Relaxed structures: Fe2Co5Ge

Films of Fe2Co5Ge with (100) faces were cut to different thicknesses. Each has the bulk's composition, and bare surfaces. Indices refer to the conventional cell of the ordered crystal (Pbam). The in-plane lattice was held at the bulk's, and all atoms relaxed.

The (100) surface of Fe2Co5Ge (Pbam), 4.9 Å film, spin-polarized, relaxed in PBEsol:
16
Lattice="9.6981 0 0 0 3.6587 0 0 0 17.4576" pbc="T T F"
Co 3.493 0 6.721
Fe 1.119 0 6.943
Ge 4.915 1.829 7.116
Co 7.446 1.829 7.251
Co 0.044 1.829 7.895
Co 2.411 1.829 7.882
Co 6.065 0 8.15
Fe 8.45 0 8.421
Fe 3.601 0 9.037
Co 1.216 0 9.307
Co 4.893 1.829 9.562
Co 7.26 1.829 9.576
Co 2.597 1.829 10.207
Ge 0.066 1.829 10.342
Fe 5.968 0 10.515
Co 8.342 0 10.737

The (100) surface of Fe2Co5Ge (Pbam), 4.9 Å film, spin-polarized, relaxed in r2SCAN:
16
Lattice="9.5566 0 0 0 3.9113 0 0 0 17.4576" pbc="T T F"
Co 3.536 0 6.73
Ge 4.867 1.956 6.774
Fe 1.071 0 7.225
Co 7.362 1.956 7.253
Co 5.896 0 7.864
Co 2.42 1.956 7.895
Co 0.051 1.956 8.155
Fe 8.246 0 8.415
Fe 3.467 0 9.042
Co 4.829 1.956 9.303
Co 1.118 0 9.593
Co 7.198 1.956 9.563
Fe 5.849 0 10.232
Co 2.584 1.956 10.204
Co 8.314 0 10.727
Ge 0.088 1.956 10.684

The (100) surface of Fe2Co5Ge (Pbam), 7.3 Å film, spin-polarized, relaxed in PBEsol:
24
Lattice="9.6981 0 0 0 3.6587 0 0 0 19.8937" pbc="T T F"
Fe 1.172 0 6.673
Co 3.555 0 6.742
Co 7.318 1.829 7.322
Ge 4.856 1.829 7.447
Co 9.648 1.829 7.537
Co 2.343 1.829 7.758
Co 5.977 0 8.44
Fe 8.363 0 8.414
Co 1.116 0 8.979
Fe 3.547 0 9.059
Co 7.247 1.829 9.658
Ge 0 1.829 9.947
Co 4.849 1.829 9.947
Co 2.451 1.829 10.236
Fe 6.151 0 10.835
Co 8.582 0 10.914
Fe 1.335 0 11.48
Co 3.721 0 11.453
Co 7.355 1.829 12.136
Co 0.05 1.829 12.357
Ge 4.842 1.829 12.446
Co 2.38 1.829 12.572
Co 6.143 0 13.151
Fe 8.526 0 13.221

The (100) surface of Fe2Co5Ge (Pbam), 7.3 Å film, spin-polarized, relaxed in r2SCAN:
24
Lattice="9.5566 0 0 0 3.9113 0 0 0 19.8937" pbc="T T F"
Fe 0.612 0 6.63
Co 2.982 0 6.961
Co 6.885 1.956 7.306
Ge 4.409 1.956 7.426
Co 9.18 1.956 7.565
Co 1.982 1.956 7.787
Co 5.712 0 8.208
Fe 8.108 0 8.459
Co 1.014 0 8.93
Fe 3.456 0 9.298
Co 7.155 1.956 9.597
Ge 0 1.956 9.947
Co 4.778 1.956 9.947
Co 2.402 1.956 10.296
Fe 6.101 0 10.596
Co 8.543 0 10.964
Fe 1.449 0 11.435
Co 3.845 0 11.685
Co 7.575 1.956 12.107
Co 0.377 1.956 12.329
Ge 5.148 1.956 12.467
Co 2.672 1.956 12.588
Co 6.574 0 12.933
Fe 8.944 0 13.263

The (100) surface of Fe2Co5Ge (Pbam), 9.7 Å film, spin-polarized, relaxed in PBEsol:
32
Lattice="9.6981 0 0 0 3.6587 0 0 0 22.3298" pbc="T T F"
Fe 1.148 0 6.712
Co 3.536 0 6.692
Co 7.33 1.829 7.312
Ge 4.861 1.829 7.398
Co 9.653 1.829 7.624
Co 2.347 1.829 7.761
Co 6.018 0 8.42
Fe 8.396 0 8.446
Co 1.145 0 9.016
Fe 3.569 0 8.989
Co 7.311 1.829 9.642
Co 4.88 1.829 9.867
Ge 0.069 1.829 10.05
Co 2.501 1.829 10.233
Fe 6.21 0 10.821
Co 8.611 0 10.952
Co 3.761 0 11.378
Fe 1.361 0 11.509
Co 7.35 1.829 12.097
Ge 4.918 1.829 12.28
Co 0.031 1.829 12.462
Co 2.462 1.829 12.688
Co 5.994 0 13.314
Fe 8.418 0 13.341
Co 1.169 0 13.91
Fe 3.547 0 13.884
Co 7.196 1.829 14.569
Co 4.804 1.829 14.705
Ge 0.012 1.829 14.932
Co 2.481 1.829 15.018
Fe 5.998 0 15.618
Co 8.386 0 15.637

The (100) surface of Fe2Co5Ge (Pbam), 9.7 Å film, spin-polarized, relaxed in r2SCAN:
32
Lattice="9.5566 0 0 0 3.9113 0 0 0 22.3298" pbc="T T F"
Fe 0.807 0 6.637
Co 3.171 0 6.911
Co 7.07 1.956 7.277
Ge 4.613 1.956 7.414
Co 9.367 1.956 7.551
Co 2.18 1.956 7.79
Co 5.922 0 8.243
Fe 8.304 0 8.409
Co 1.22 0 8.933
Fe 3.64 0 9.237
Co 7.376 1.956 9.518
Co 4.997 1.956 9.933
Ge 0.224 1.956 9.973
Co 2.584 1.956 10.374
Fe 6.284 0 10.772
Co 8.692 0 10.797
Co 3.914 0 11.533
Fe 1.505 0 11.558
Co 7.362 1.956 11.956
Co 0.219 1.956 12.397
Ge 5.002 1.956 12.357
Co 2.598 1.956 12.811
Fe 8.419 0 13.092
Co 5.998 0 13.397
Fe 3.526 0 13.921
Co 1.144 0 14.087
Co 6.958 1.956 14.54
Co 4.589 1.956 14.779
Ge 9.391 1.956 14.915
Co 2.292 1.956 15.053
Co 7.949 0 15.419
Fe 5.586 0 15.693

The (100) surface of Fe2Co5Ge (Pbam), 12.2 Å film, spin-polarized, relaxed in PBEsol:
40
Lattice="9.6981 0 0 0 3.6587 0 0 0 24.7659" pbc="T T F"
Fe 1.132 0 6.68
Co 3.527 0 6.72
Co 7.293 1.829 7.316
Ge 4.837 1.829 7.448
Co 9.627 1.829 7.58
Co 2.321 1.829 7.749
Fe 8.368 0 8.424
Co 5.989 0 8.454
Co 1.125 0 8.978
Fe 3.552 0 9.017
Co 7.284 1.829 9.64
Co 4.867 1.829 9.935
Ge 0.035 1.829 9.997
Co 2.48 1.829 10.222
Fe 6.175 0 10.859
Co 8.578 0 10.935
Fe 1.341 0 11.45
Co 3.739 0 11.401
Co 7.293 1.829 12.084
Co 0 1.829 12.383
Ge 4.849 1.829 12.383
Co 2.405 1.829 12.682
Fe 8.357 0 13.316
Co 5.96 0 13.364
Co 1.12 0 13.831
Fe 3.523 0 13.907
Co 7.218 1.829 14.544
Co 4.831 1.829 14.831
Ge 9.663 1.829 14.769
Co 2.415 1.829 15.126
Fe 6.146 0 15.749
Co 8.573 0 15.788
Fe 1.33 0 16.342
Co 3.709 0 16.312
Co 7.378 1.829 17.017
Co 0.071 1.829 17.186
Ge 4.861 1.829 17.318
Co 2.405 1.829 17.449
Co 6.171 0 18.046
Fe 8.566 0 18.086
